Relaxed structures: Zr2Ru12Si7

One point defect at a time was put into Zr2Ru12Si7: Si vacancy (3-fold site); Ru vacancy (5-fold site); Zr interstitial. The perfect cell has 42 atoms. Its lattice was held, and the atoms relaxed.

Zr2Ru12Si7 (P-6), relaxed in r2SCAN:
{"group": "P-6", "cell": {"a": 9.445, "c": 3.887}, "sites": [["Ru", "3j", 0.097, 0.3941, 0], ["Ru", "3j", 0.3872, 0.2105, 0], ["Ru", "3k", 0.0505, 0.7699, 0.5], ["Ru", "3k", 0.5545, 0.122, 0.5], ["Si", "1e", "2/3", "1/3", 0], ["Si", "3j", 0.0806, 0.6289, 0], ["Si", "3k", 0.2656, 0.043, 0.5], ["Zr", "1a", 0, 0, 0], ["Zr", "1d", "1/3", "2/3", 0.5]]}

Zr2Ru12Si7 (P-6), relaxed in PBEsol:
{"group": "P-6", "cell": {"a": 9.421, "c": 3.859}, "sites": [["Ru", "3j", 0.0972, 0.3921, 0], ["Ru", "3j", 0.3868, 0.2109, 0], ["Ru", "3k", 0.0502, 0.7685, 0.5], ["Ru", "3k", 0.5535, 0.1214, 0.5], ["Si", "1e", "2/3", "1/3", 0], ["Si", "3j", 0.0808, 0.6265, 0], ["Si", "3k", 0.2637, 0.0426, 0.5], ["Zr", "1a", 0, 0, 0], ["Zr", "1d", "1/3", "2/3", 0.5]]}

A neutral Si vacancy (3-fold site) in Zr2Ru12Si7 (P-6), 42-atom cell, relaxed in r2SCAN:
{"group": "P-6", "cell": {"a": 9.445, "c": 7.775}, "sites": [["Ru", "3j", 0.0947, 0.3906, 0], ["Ru", "3j", 0.4511, 0.232, 0], ["Ru", "3k", 0.1016, 0.3922, 0.5], ["Ru", "3k", 0.3837, 0.2081, 0.5], ["Ru", "6l", 0.0455, 0.7682, 0.2385], ["Ru", "6l", 0.5544, 0.1197, 0.2592], ["Si", "1f", "2/3", "1/3", 0.5], ["Si", "3j", 0.0621, 0.6174, 0], ["Si", "3k", 0.0793, 0.6272, 0.5], ["Si", "6l", 0.2689, 0.0448, 0.2448], ["Zr", "1a", 0, 0, 0], ["Zr", "1b", 0, 0, 0.5], ["Zr", "2h", "1/3", "2/3", 0.2472]]}

A neutral Si vacancy (3-fold site) in Zr2Ru12Si7 (P-6), 42-atom cell, relaxed in PBEsol:
{"group": "P-6", "cell": {"a": 9.421, "c": 7.718}, "sites": [["Ru", "3j", 0.096, 0.3904, 0], ["Ru", "3j", 0.4518, 0.2322, 0], ["Ru", "3k", 0.101, 0.3901, 0.5], ["Ru", "3k", 0.3831, 0.2086, 0.5], ["Ru", "6l", 0.0454, 0.7673, 0.2394], ["Ru", "6l", 0.5537, 0.1197, 0.2595], ["Si", "1f", "2/3", "1/3", 0.5], ["Si", "3j", 0.0623, 0.6164, 0], ["Si", "3k", 0.0805, 0.6256, 0.5], ["Si", "6l", 0.2673, 0.0447, 0.2439], ["Zr", "1a", 0, 0, 0], ["Zr", "1b", 0, 0, 0.5], ["Zr", "2h", "1/3", "2/3", 0.2456]]}

A neutral Ru vacancy (5-fold site) in Zr2Ru12Si7 (P-6), 42-atom cell, relaxed in r2SCAN:
41
Lattice="0 0 7.7748 9.4453 0 0 -4.7227 8.1799 0" pbc="T T T"
Ru 6.801 1.507 0
Ru 2.745 1.685 0
Si 4.81 2.673 0
Si 1.485 3.718 0
Si -2.255 5.023 0
Ru 4.837 4.979 0
Ru 2.393 5.797 0
Ru -1.419 7.304 0
Si 0.886 7.656 0
Zr 4.768 8.083 0
Ru 0.789 2.299 1.797
Si 2.296 0.351 1.927
Ru 3.242 3.641 1.941
Ru 6.243 3.566 1.94
Ru -3.16 6.287 1.928
Ru 4.659 0.989 1.956
Si 7.968 1.841 1.977
Zr 0.024 5.54 2.001
Si 3.87 5.998 1.956
Ru 2.321 7.77 1.97
Ru 6.592 1.481 3.887
Ru 2.553 1.72 3.887
Si 4.647 2.7 3.887
Ru -0.948 3.25 3.887
Si 1.325 3.678 3.887
Ru 4.883 4.988 3.887
Si -2.219 5.153 3.887
Ru 2.377 5.735 3.887
Ru -1.461 7.375 3.887
Si 0.842 7.541 3.887
Zr 4.689 8.143 3.887
Si 2.296 0.351 5.848
Ru 4.659 0.989 5.819
Si 7.968 1.841 5.798
Ru 3.242 3.641 5.834
Ru 6.243 3.566 5.834
Zr 0.024 5.54 5.774
Si 3.87 5.998 5.818
Ru -3.16 6.287 5.846
Ru 2.321 7.77 5.805
Ru 0.789 2.299 5.978

A neutral Ru vacancy (5-fold site) in Zr2Ru12Si7 (P-6), 42-atom cell, relaxed in PBEsol:
41
Lattice="0 0 7.7177 9.4209 0 0 -4.7105 8.1588 0" pbc="T T T"
Ru 6.725 1.475 0
Ru 2.728 1.681 0
Si 4.774 2.687 0
Si 1.458 3.723 0
Si -2.184 4.909 0
Ru 4.854 4.987 0
Ru 2.405 5.788 0
Ru -1.457 7.273 0
Si 0.844 7.6 0
Zr 4.722 8.1 0
Ru 0.81 2.301 1.807
Si 2.274 0.345 1.916
Si 7.969 1.841 1.93
Ru 6.235 3.545 1.929
Ru 3.238 3.646 1.926
Si 3.871 6.009 1.941
Ru -3.131 6.249 1.895
Ru 4.64 0.981 1.952
Zr 0.015 5.502 1.966
Ru 2.302 7.762 1.956
Ru 6.59 1.463 3.859
Ru 2.555 1.732 3.859
Si 4.651 2.7 3.859
Ru -0.939 3.22 3.859
Si 1.333 3.699 3.859
Ru 4.878 4.992 3.859
Si -2.199 5.127 3.859
Ru 2.38 5.75 3.859
Ru -1.487 7.364 3.859
Si 0.802 7.516 3.859
Zr 4.685 8.147 3.859
Si 2.274 0.345 5.802
Ru 4.64 0.981 5.766
Si 7.969 1.841 5.788
Ru 6.235 3.545 5.789
Ru 3.238 3.646 5.791
Zr 0.015 5.502 5.752
Si 3.871 6.009 5.777
Ru -3.131 6.249 5.823
Ru 2.302 7.762 5.762
Ru 0.81 2.301 5.911

A neutral Zr interstitial in Zr2Ru12Si7 (P-6), 42-atom cell, relaxed in r2SCAN:
43
Lattice="0 0 7.7748 9.4453 0 0 -4.7227 8.1799 0" pbc="T T T"
Ru 2.424 5.814 0.031
Si 0.814 7.587 0.002
Si 2.502 0.547 1.848
Ru 2.378 7.837 1.803
Ru 4.767 1.09 1.859
Si 7.926 1.964 1.88
Ru 0.816 2.286 1.931
Ru 6.259 3.631 1.914
Zr 3.184 3.729 1.859
Zr 0.099 5.442 1.897
Si 4.178 6.346 1.899
Ru -2.857 6.351 1.87
Ru -3.484 7.931 3.75
Ru -0.983 3.272 3.844
Si -2.06 5.254 3.841
Ru 2.494 5.69 3.807
Si 1.101 7.495 3.799
Zr 8.572 0.196 3.935
Ru 6.477 1.568 3.854
Ru 2.833 1.859 3.871
Si 1.292 3.691 3.907
Ru 5.019 5.288 3.867
Ru -1.097 7.397 3.87
Si 4.789 3.008 3.957
Ru 0.85 2.225 5.738
Si 2.469 0.438 5.8
Ru 4.714 1.117 5.822
Si 7.952 1.998 5.834
Ru 6.293 3.677 5.799
Ru 3.305 3.772 5.794
Zr 0.099 5.492 5.754
Si 3.897 6.085 5.849
Ru -3.008 6.389 5.799
Ru 2.277 7.806 5.897
Zr 0.046 0.14 7.648
Si 4.83 2.866 7.638
Si 1.332 3.714 7.621
Ru 6.637 1.51 7.727
Ru 2.747 1.841 7.682
Ru -0.911 3.258 7.746
Si -2.094 5.177 7.691
Ru -1.415 7.458 7.733
Ru 4.968 5.194 7.756

A neutral Zr interstitial in Zr2Ru12Si7 (P-6), 42-atom cell, relaxed in PBEsol:
43
Lattice="0 0 7.7177 9.4209 0 0 -4.7105 8.1588 0" pbc="T T T"
Ru 2.428 5.816 0.03
Si 2.479 0.533 1.839
Ru 4.744 1.087 1.85
Zr 3.184 3.743 1.847
Ru 2.355 7.824 1.78
Si 7.917 1.952 1.864
Ru 0.826 2.283 1.921
Ru 6.255 3.625 1.898
Zr 0.101 5.438 1.882
Ru -2.858 6.323 1.853
Si 4.159 6.346 1.89
Ru -3.488 7.89 3.731
Ru 6.462 1.577 3.825
Ru 2.82 1.842 3.843
Ru -0.963 3.253 3.817
Si -2.044 5.222 3.816
Ru 5.015 5.271 3.838
Ru 2.491 5.697 3.773
Ru -1.105 7.369 3.835
Si 1.089 7.494 3.781
Zr 8.541 0.209 3.898
Si 4.763 2.998 3.919
Si 1.309 3.7 3.878
Ru 0.854 2.223 5.693
Ru 3.288 3.768 5.749
Zr 0.106 5.487 5.719
Si 2.449 0.429 5.754
Ru 4.697 1.097 5.775
Si 7.937 1.983 5.794
Ru 6.28 3.665 5.753
Si 3.896 6.09 5.796
Ru -2.992 6.355 5.761
Ru 2.273 7.798 5.864
Zr 0.061 0.134 7.601
Ru 2.733 1.83 7.624
Si 4.808 2.859 7.588
Si 1.344 3.722 7.566
Si -2.08 5.136 7.639
Ru 6.612 1.508 7.673
Ru -0.893 3.232 7.689
Ru 4.958 5.181 7.698
Ru -1.433 7.427 7.677
Si 0.79 7.565 7.714
